Relaxed structures: Ga2AsSb

Films of Ga2AsSb with (11-20) faces were cut to different thicknesses. Each has the bulk's composition, and bare surfaces. Indices refer to the conventional cell of the ordered crystal (R3m). On the cubic axes of the simpler crystal in which As and Sb aren't told apart, (11-20) is of the type {110}. The in-plane lattice was held at the bulk's, and all atoms relaxed.

Ga2AsSb (R3m), relaxed in PBEsol:
{"group": "R3m", "cell": {"a": 4.168, "c": 40.818}, "sites": [["As", "3a", 0, 0, 0.3102], ["As", "3a", 0, 0, 0.5649], ["Ga", "3a", 0, 0, 0.2499], ["Ga", "3a", 0, 0, 0.5049], ["Ga", "3a", 0, 0, 0.7503], ["Ga", "3a", 0, 0, 0.9952], ["Sb", "3a", 0, 0, 0.0601], ["Sb", "3a", 0, 0, 0.8146]]}

The (11-20) surface of Ga2AsSb (R3m), 4.2 Å film, relaxed in PBEsol:
16
Lattice="13.8169 -0.0001 0 -1.257 7.1081 0 0 0 15.0839" pbc="T T F"
Sb 10.827 3.256 6.099
Sb 6.937 5.16 6.083
As 0.793 1.485 6.393
As 3.185 6.92 6.381
Ga 13.206 3.292 7.24
Ga 9.33 5.127 7.204
Ga 3.036 1.567 7.321
Ga 5.438 6.955 7.299
Ga 6.066 3.401 7.785
Ga 2.407 5.121 7.763
Ga 12.578 6.847 7.843
Ga 9.959 1.573 7.88
As 3.813 3.366 8.703
As 0.164 5.039 8.691
Sb 7.565 1.606 9.001
Sb 10.199 6.81 8.985

The (11-20) surface of Ga2AsSb (R3m), 6.3 Å film, relaxed in PBEsol:
24
Lattice="13.8169 -0.0001 0 -1.257 7.1081 0 0 0 17.1678" pbc="T T F"
Sb 10.78 3.058 6.127
Sb 6.787 4.798 6.137
As 0.711 1.345 6.373
As 3.024 6.652 6.38
Ga 9.318 5.126 6.821
Ga 5.392 6.891 6.879
Ga 3.045 1.56 7.011
Ga -0.553 3.357 6.967
Ga 0.28 0.256 8.584
Sb 7.589 1.556 8.584
Ga 10.216 2.132 8.584
As 3.793 3.309 8.584
Ga 6.229 3.844 8.584
As 0.149 5.085 8.584
Ga 2.602 5.547 8.584
Sb 10.198 6.875 8.584
Ga 3.045 1.56 10.157
Ga -0.553 3.357 10.2
Ga 9.318 5.126 10.347
Ga 5.392 6.891 10.289
As 0.711 1.345 10.794
As 3.024 6.652 10.788
Sb 10.78 3.058 11.04
Sb 6.787 4.798 11.031

The (11-20) surface of Ga2AsSb (R3m), 8.3 Å film, relaxed in PBEsol:
32
Lattice="13.8169 -0.0001 0 -1.257 7.1081 0 0 0 19.2517" pbc="T T F"
Sb 10.816 3.075 6.044
Sb 6.783 4.808 6.031
As 0.717 1.35 6.432
As 2.996 6.652 6.413
Ga 9.288 5.045 6.863
Ga 5.361 6.812 6.947
Ga -0.585 3.318 7.095
Ga 3.022 1.526 7.163
Ga 10.132 1.966 8.365
Ga 6.206 3.728 8.397
Ga 0.205 0.133 8.519
Ga 2.572 5.461 8.535
Sb 7.54 1.47 8.626
Sb 10.15 6.778 8.632
As 3.788 3.269 8.672
As 0.133 5.029 8.679
As 0.762 1.475 10.573
Sb 10.778 3.224 10.62
Sb 6.911 5.024 10.625
As 3.16 6.823 10.58
Ga 3.201 1.907 10.717
Ga -0.423 3.687 10.732
Ga 6.835 0.174 10.854
Ga 9.504 5.52 10.887
Ga 2.394 5.08 12.089
Ga -1.213 6.872 12.157
Ga 5.99 3.258 12.305
Ga 9.916 1.491 12.389
As 3.625 3.098 12.839
As 0.088 4.905 12.82
Sb 7.412 1.254 13.221
Sb 10.187 6.629 13.208

The (11-20) surface of Ga2AsSb (R3m), 10.4 Å film, relaxed in PBEsol:
40
Lattice="13.8169 -0.0001 0 -1.257 7.1081 0 0 0 21.3356" pbc="T T F"
Sb 10.814 3.03 6.067
Sb 6.755 4.74 6.052
As 0.695 1.321 6.477
As 2.96 6.606 6.459
Ga 9.279 5.016 6.804
Ga 5.34 6.773 6.891
Ga 13.224 3.304 7.109
Ga 3.002 1.498 7.174
Ga 10.134 1.953 8.41
Ga 6.183 3.7 8.442
Sb 7.535 1.456 8.513
Sb 10.16 6.774 8.52
Ga 0.214 0.135 8.597
Ga 2.565 5.453 8.613
As 3.769 3.254 8.666
As 0.133 5.026 8.679
Ga 6.807 0.115 10.668
As 0.755 1.426 10.668
Ga 3.203 1.875 10.668
Sb 10.778 3.184 10.668
Ga -0.428 3.648 10.668
Sb 6.864 4.96 10.668
Ga 9.448 5.444 10.668
As 3.124 6.763 10.668
Ga 0.214 0.135 12.739
As 3.769 3.254 12.67
As 0.133 5.026 12.656
Ga 2.565 5.453 12.722
Sb 7.535 1.456 12.822
Sb 10.16 6.774 12.816
Ga 10.134 1.953 12.926
Ga 6.183 3.7 12.894
Ga 3.002 1.498 14.162
Ga 13.224 3.304 14.227
Ga 5.34 6.773 14.445
Ga 9.279 5.016 14.532
As 0.695 1.321 14.859
As 2.96 6.606 14.876
Sb 10.814 3.03 15.269
Sb 6.755 4.74 15.283
